Relaxed structures from a DFT study of Sn on Zn's site in ZnO (P63mc)

They can include metastable forms, forms that only their symmetry keeps from distorting, and reference structures, such as a clean host or a free molecule. Many lattices were held, and may come from another functional.

A supercell with the defect (36 O, 1 Sn and 35 Zn atoms, charge +2), relaxed in r2SCAN:
72
Lattice="9.7223 0 0 4.8612 8.4198 0 0 0 10.4402" pbc="T T T"
Zn 3.326 1.899 0.021
Zn 6.403 1.899 0.021
Zn 8.043 4.739 0.02
Zn 11.409 4.739 0.021
Zn 6.504 7.404 0.021
Zn 12.948 7.404 0.021
Zn 9.726 7.487 0.013
O 3.226 1.868 1.976
O 6.49 1.868 1.976
O 9.719 1.869 1.962
O 4.858 4.675 1.96
O 8.105 4.666 1.976
O 11.333 4.665 1.976
O 6.474 7.492 1.976
O 9.719 7.482 1.978
O 12.965 7.492 1.976
Zn 4.857 0.928 2.619
Zn 3.248 3.745 2.62
Zn 6.466 3.745 2.62
Zn 4.857 6.533 2.62
Zn 8.102 6.548 2.619
Zn 11.335 6.548 2.618
Zn 1.682 0.894 2.69
Zn 8.031 0.894 2.69
Zn 9.718 3.815 2.69
O 1.614 0.942 4.634
O 4.863 0.938 4.584
O 8.112 0.942 4.634
O 3.246 3.746 4.586
O 6.481 3.746 4.586
O 9.725 3.734 4.634
O 4.864 6.548 4.586
O 8.104 6.551 4.584
O 11.346 6.551 4.584
Zn 3.263 1.887 5.217
Zn 6.465 1.888 5.217
Zn 4.865 4.68 5.22
Zn 8.084 4.69 5.217
Zn 11.367 4.69 5.217
Zn 6.483 7.463 5.217
Zn 9.726 7.487 5.207
Zn 12.968 7.463 5.217
Zn 9.726 1.874 5.267
O 3.249 1.878 7.202
O 6.468 1.878 7.202
O 4.859 4.675 7.2
O 8.086 4.681 7.202
O 11.354 4.681 7.202
O 6.477 7.468 7.202
O 9.72 7.483 7.185
O 12.963 7.468 7.202
O 9.72 1.869 7.299
Zn 1.66 0.907 7.715
Zn 8.055 0.907 7.715
Zn 9.719 3.789 7.715
Zn 4.858 0.921 7.804
Zn 3.247 3.745 7.819
Zn 6.468 3.745 7.819
Zn 4.858 6.534 7.819
Zn 8.109 6.552 7.803
Zn 11.329 6.552 7.804
O 1.631 0.934 9.805
O 4.864 0.921 9.79
O 8.097 0.933 9.805
O 3.233 3.738 9.807
O 6.495 3.738 9.807
O 9.725 3.753 9.805
O 4.864 6.563 9.807
O 8.119 6.559 9.79
O 11.331 6.559 9.791
Sn 9.726 1.874 10.413
Zn 4.865 4.68 10.429

A supercell with the defect (96 O, 1 Sn and 95 Zn atoms, charge +2), relaxed in r2SCAN:
192
Lattice="12.9631 0 0 6.4815 11.2264 0 0 0 15.6603" pbc="T T T"
Zn 3.347 1.899 0.021
Zn 9.619 1.899 0.02
Zn 11.268 4.754 0.02
Zn 14.661 4.755 0.021
Zn 12.964 7.502 0.001
Zn 8.131 10.186 0.021
Zn 17.797 10.187 0.021
Zn 11.359 10.282 0.001
Zn 14.57 10.282 0
O 12.963 1.871 1.944
O 3.229 1.872 1.976
O 6.481 1.87 1.967
O 9.733 1.872 1.976
O 4.855 4.674 1.966
O 8.106 4.674 1.966
O 11.346 4.667 1.975
O 14.578 4.666 1.976
O 6.481 7.489 1.966
O 9.721 7.483 1.967
O 12.962 7.478 1.976
O 16.203 7.483 1.967
O 8.094 10.299 1.976
O 11.337 10.293 1.976
O 14.587 10.293 1.975
O 17.83 10.299 1.976
Zn 4.873 0.932 2.622
Zn 8.088 0.932 2.622
Zn 3.251 3.748 2.634
Zn 6.48 3.744 2.606
Zn 9.709 3.748 2.634
Zn 4.863 6.546 2.606
Zn 8.098 6.546 2.606
Zn 11.338 6.56 2.622
Zn 14.586 6.56 2.622
Zn 6.48 9.341 2.634
Zn 9.73 9.345 2.622
Zn 16.194 9.345 2.622
Zn 12.962 9.354 2.61
Zn 1.688 0.894 2.685
Zn 11.273 0.895 2.685
Zn 12.962 3.821 2.684
O 1.611 0.942 4.618
O 4.855 0.94 4.59
O 8.109 0.94 4.59
O 11.353 0.942 4.619
O 3.236 3.74 4.598
O 6.482 3.743 4.579
O 9.728 3.74 4.598
O 12.963 3.732 4.618
O 4.861 6.55 4.579
O 8.102 6.55 4.579
O 11.343 6.542 4.59
O 14.584 6.542 4.59
O 6.482 9.362 4.599
O 9.716 9.36 4.59
O 12.964 9.356 4.583
O 16.211 9.36 4.59
Zn 6.482 1.875 5.22
Zn 4.866 4.681 5.219
Zn 8.098 4.681 5.219
Zn 6.482 7.48 5.22
Zn 9.72 7.484 5.22
Zn 12.964 7.486 5.221
Zn 16.207 7.484 5.22
Zn 11.345 10.291 5.22
Zn 14.583 10.291 5.22
Zn 3.249 1.876 5.252
Zn 9.715 1.876 5.252
Zn 12.964 1.873 5.288
Zn 11.336 4.683 5.252
Zn 14.592 4.683 5.252
Zn 8.102 10.284 5.252
Zn 17.825 10.284 5.252
O 3.234 1.868 7.223
O 6.481 1.872 7.195
O 9.728 1.869 7.224
O 4.859 4.677 7.195
O 8.101 4.677 7.195
O 11.347 4.673 7.224
O 14.577 4.673 7.224
O 6.48 7.485 7.195
O 9.72 7.484 7.195
O 12.962 7.483 7.195
O 16.203 7.484 7.195
O 8.1 10.298 7.224
O 11.341 10.291 7.195
O 14.583 10.291 7.195
O 17.824 10.298 7.224
O 12.962 1.871 7.254
Zn 4.866 0.932 7.825
Zn 8.095 0.932 7.825
Zn 3.246 3.745 7.833
Zn 6.48 3.743 7.822
Zn 9.714 3.746 7.833
Zn 4.861 6.548 7.823
Zn 8.1 6.548 7.823
Zn 11.341 6.555 7.826
Zn 14.582 6.555 7.825
Zn 6.481 9.347 7.834
Zn 9.727 9.351 7.825
Zn 12.962 9.355 7.818
Zn 16.197 9.352 7.825
Zn 1.623 0.933 7.871
Zn 11.338 0.934 7.871
Zn 12.962 3.746 7.872
O 4.865 0.934 9.807
O 8.099 0.934 9.807
O 3.246 3.745 9.816
O 6.482 3.744 9.803
O 9.717 3.746 9.816
O 4.862 6.549 9.804
O 8.102 6.549 9.804
O 11.343 6.553 9.808
O 14.584 6.553 9.807
O 6.482 9.35 9.817
O 9.727 9.354 9.808
O 12.964 9.356 9.799
O 16.201 9.354 9.807
O 1.618 0.938 9.866
O 11.346 0.938 9.866
O 12.963 3.739 9.866
Zn 3.264 1.88 10.424
Zn 6.482 1.876 10.421
Zn 9.701 1.88 10.424
Zn 4.87 4.683 10.429
Zn 8.094 4.684 10.429
Zn 11.325 4.693 10.424
Zn 14.602 4.693 10.424
Zn 6.482 7.475 10.429
Zn 9.72 7.483 10.422
Zn 12.964 7.491 10.421
Zn 16.208 7.483 10.422
Zn 8.107 10.268 10.424
Zn 11.349 10.289 10.421
Zn 14.579 10.289 10.421
Zn 17.821 10.269 10.424
Zn 12.964 1.872 10.465
O 3.258 1.879 12.423
O 6.481 1.877 12.408
O 9.705 1.88 12.424
O 4.865 4.68 12.415
O 8.097 4.68 12.416
O 11.325 4.688 12.424
O 14.6 4.688 12.423
O 6.481 7.478 12.416
O 9.717 7.481 12.408
O 12.963 7.486 12.407
O 16.209 7.481 12.408
O 8.103 10.27 12.424
O 11.344 10.289 12.407
O 14.581 10.289 12.407
O 17.823 10.27 12.424
O 12.963 1.87 12.532
Zn 1.671 0.905 12.928
Zn 11.293 0.906 12.929
Zn 12.963 3.799 12.928
Zn 4.881 0.926 13.023
Zn 8.081 0.926 13.023
Zn 6.481 3.742 13.033
Zn 3.258 3.751 13.034
Zn 9.704 3.751 13.034
Zn 4.861 6.547 13.033
Zn 8.101 6.548 13.033
Zn 11.34 6.57 13.023
Zn 14.585 6.57 13.023
Zn 6.481 9.334 13.034
Zn 9.74 9.342 13.024
Zn 16.185 9.342 13.024
Zn 12.963 9.355 13.03
O 1.634 0.927 15.026
O 4.871 0.92 15.011
O 8.095 0.921 15.011
O 11.331 0.928 15.026
O 3.231 3.736 15.026
O 6.482 3.736 15.02
O 9.734 3.736 15.026
O 12.963 3.757 15.026
O 4.857 6.552 15.02
O 8.108 6.552 15.02
O 11.352 6.564 15.011
O 14.576 6.564 15.011
O 6.482 9.368 15.026
O 9.74 9.355 15.012
O 12.964 9.355 15.014
O 16.188 9.355 15.011
Sn 12.965 1.871 15.613
Zn 4.876 4.686 15.65
Zn 8.089 4.686 15.65
Zn 6.482 7.468 15.65
Zn 6.483 1.87 15.651
Zn 9.724 7.485 15.651
Zn 16.204 7.485 15.651

A supercell with the defect (36 O, 1 Sn and 35 Zn atoms, charge +2), relaxed in HSE06 with r2SCAN's correction to the forces for the k-mesh:
72
Lattice="9.7644 0 0 4.8822 8.4562 0 0 0 10.4873" pbc="T T T"
Zn 3.34 1.91 0.02
Zn 6.431 1.909 0.021
Zn 8.075 4.756 0.02
Zn 11.461 4.757 0.02
Zn 6.529 7.435 0.021
Zn 13.005 7.434 0.021
Zn 9.767 7.518 0.011
O 3.243 1.878 1.984
O 6.517 1.877 1.985
O 9.761 1.877 1.952
O 4.881 4.697 1.971
O 8.141 4.688 1.984
O 11.385 4.687 1.984
O 6.503 7.525 1.985
O 9.762 7.515 1.988
O 13.021 7.523 1.985
Zn 4.879 0.932 2.632
Zn 3.264 3.763 2.634
Zn 6.496 3.763 2.634
Zn 4.88 6.562 2.634
Zn 8.139 6.578 2.632
Zn 11.384 6.577 2.632
Zn 1.693 0.899 2.693
Zn 8.064 0.897 2.693
Zn 9.762 3.835 2.692
O 1.621 0.946 4.646
O 4.883 0.941 4.607
O 8.146 0.945 4.646
O 3.259 3.761 4.609
O 6.51 3.76 4.609
O 9.766 3.75 4.645
O 4.884 6.576 4.609
O 8.137 6.577 4.607
O 11.394 6.577 4.607
Zn 3.274 1.894 5.24
Zn 6.494 1.893 5.241
Zn 4.885 4.7 5.244
Zn 8.12 4.708 5.241
Zn 11.413 4.708 5.24
Zn 6.51 7.498 5.241
Zn 9.766 7.518 5.232
Zn 13.023 7.497 5.241
Zn 9.766 1.881 5.276
O 3.261 1.884 7.237
O 6.499 1.883 7.237
O 4.881 4.697 7.235
O 8.126 4.7 7.237
O 11.399 4.7 7.237
O 6.506 7.506 7.237
O 9.762 7.515 7.222
O 13.018 7.505 7.237
O 9.762 1.877 7.32
Zn 1.662 0.916 7.754
Zn 4.879 0.927 7.839
Zn 8.096 0.915 7.753
Zn 9.762 3.8 7.754
Zn 8.143 6.58 7.839
Zn 11.379 6.58 7.839
Zn 3.262 3.762 7.851
Zn 6.499 3.761 7.851
Zn 4.879 6.565 7.852
O 4.884 0.928 9.839
O 8.15 6.585 9.839
O 11.382 6.585 9.839
O 1.62 0.948 9.86
O 8.149 0.947 9.86
O 9.767 3.748 9.86
O 3.248 3.755 9.852
O 6.522 3.754 9.852
O 4.884 6.591 9.852
Sn 9.767 1.881 10.464
Zn 4.886 4.701 10.478

A supercell with the defect (36 O, 1 Sn and 35 Zn atoms, charge +2), relaxed in PBEsol with r2SCAN's correction to the forces for the k-mesh:
72
Lattice="9.708 0 0 4.854 8.4074 0 0 0 10.449" pbc="T T T"
Zn 3.324 1.9 0.023
Zn 6.393 1.9 0.023
Zn 8.029 4.733 0.023
Zn 11.397 4.733 0.024
Zn 6.494 7.391 0.023
Zn 12.931 7.391 0.023
Zn 9.713 7.477 0.015
O 3.222 1.867 1.977
O 6.478 1.867 1.977
O 9.703 1.865 1.971
O 4.851 4.669 1.961
O 8.091 4.66 1.977
O 11.318 4.659 1.977
O 6.463 7.479 1.977
O 9.705 7.471 1.979
O 12.946 7.478 1.977
Zn 4.849 0.926 2.623
Zn 3.244 3.74 2.626
Zn 6.456 3.74 2.626
Zn 4.85 6.523 2.625
Zn 8.09 6.538 2.623
Zn 11.317 6.538 2.623
Zn 1.679 0.894 2.688
Zn 8.018 0.892 2.689
Zn 9.704 3.808 2.688
O 1.612 0.942 4.632
O 4.856 0.937 4.587
O 8.101 0.941 4.632
O 3.241 3.74 4.59
O 6.473 3.74 4.59
O 9.711 3.729 4.632
O 4.857 6.539 4.589
O 8.092 6.541 4.588
O 11.329 6.541 4.587
Zn 3.257 1.883 5.223
Zn 6.458 1.883 5.223
Zn 4.858 4.674 5.226
Zn 8.075 4.683 5.223
Zn 11.349 4.683 5.223
Zn 6.474 7.456 5.223
Zn 9.711 7.476 5.213
Zn 12.949 7.455 5.223
Zn 9.711 1.871 5.27
O 3.243 1.874 7.206
O 6.458 1.874 7.206
O 4.851 4.668 7.204
O 8.075 4.672 7.206
O 11.336 4.673 7.206
O 6.467 7.458 7.206
O 9.704 7.47 7.19
O 12.943 7.457 7.206
O 9.704 1.865 7.299
Zn 1.656 0.907 7.731
Zn 8.044 0.906 7.73
Zn 9.705 3.781 7.731
Zn 4.85 0.919 7.811
Zn 3.242 3.739 7.824
Zn 6.459 3.738 7.825
Zn 4.85 6.525 7.825
Zn 8.095 6.541 7.811
Zn 11.312 6.541 7.811
O 1.637 0.928 9.811
O 4.857 0.92 9.796
O 8.078 0.928 9.811
O 3.231 3.734 9.81
O 6.484 3.734 9.811
O 9.711 3.757 9.811
O 4.858 6.552 9.811
O 8.108 6.55 9.796
O 11.315 6.55 9.796
Sn 9.712 1.872 10.424
Zn 4.858 4.674 10.441
